Computed properties of MgCd3S3Te (Pmn21)

This crystal was built from Hg4S3Te (Pmn21) by replacing 25% of the Hg by Cd in an ordered pattern, then replacing Cd by Mg, then replacing Hg by Cd.

How was it computed?
The geometry is from HSE06 (our DFT code, 420 eV cutoff) under symmetry constraints. Values from r2SCAN (our DFT code) and the machine-learned potential MACE-MPA-0 follow a separate relaxation.

Computing times, on virtual CPUs of a shared AMD EPYC server
Method | k-points | One run
HSE06 (our DFT code) | 2×3×3 | 76 s on 2 CPUs
r2SCAN (our DFT code) | 3×4×4 | 59 s on 2 CPUs
TASK (VASP) | 3×4×4 | not given
r2SCAN+D4 (our DFT code) | 3×4×4 | 74 s on 1 CPU
DD-PBE0 (VASP) | 2×2×2 | not given
MACE-MPA-0 | n/a | under 1 s on 1 CPU
One run is the wall time to compute the 16-atom cell from scratch, at fixed geometry with those k-points, plus any analysis of its bands, orbitals and charges, which differs between methods. One run of DD-PBE0 (VASP) leaves out the run for its permittivity. Semilocal runs correct the energies, forces and stresses of HSE06 (our DFT code) for a coarse k-mesh, and a single run's time leaves them out.

Spin-orbit coupling is left out of the properties listed below, though the crystal holds Te. The formation energy's elemental references include the S8 molecule. The HSE06 k-mesh is coarse, which can put its gap about 0.05 eV off.

What does the calculation predict?
Property | HSE06 | r2SCAN | MACE-MPA-0
Band gap (eV) | 2.35 | 1.91 | n/a
Formation energy (eV/atom) | −0.897 | −0.933 | −0.760
Volume per atom (Å³) | 27.00 | 26.93 | 27.85
Bulk modulus (GPa) | n/a | n/a | 45

In HSE06 the gap is direct. LDA in the program GPAW disagrees on the band gap, giving 1.15 eV. TASK in the program VASP disagrees on the band gap, giving 3.00 eV.

What is known of its stability?
At 0 K, HSE06 finds no imaginary vibration at the zone centre.

Where are the atoms?
The crystal is orthorhombic (Pmn21). Its primitive cell in extended XYZ format, in Å:
16
Lattice="8.478 0 0 0 7.3783 0 0 0 6.9055" pbc="T T T"
S 0 1.321 6.155
S 4.239 6.057 2.702
S 2.147 4.927 6.261
S 2.092 2.451 2.809
S 6.331 4.927 6.261
S 6.386 2.451 2.809
Te 0 6.247 2.791
Te 4.239 1.131 6.244
Cd 0 6.23 6.873
Cd 4.239 1.148 3.421
Cd 1.997 2.539 0.251
Cd 2.242 4.839 3.703
Cd 6.481 2.539 0.251
Cd 6.236 4.839 3.703
Mg 0 1.497 3.706
Mg 4.239 5.882 0.253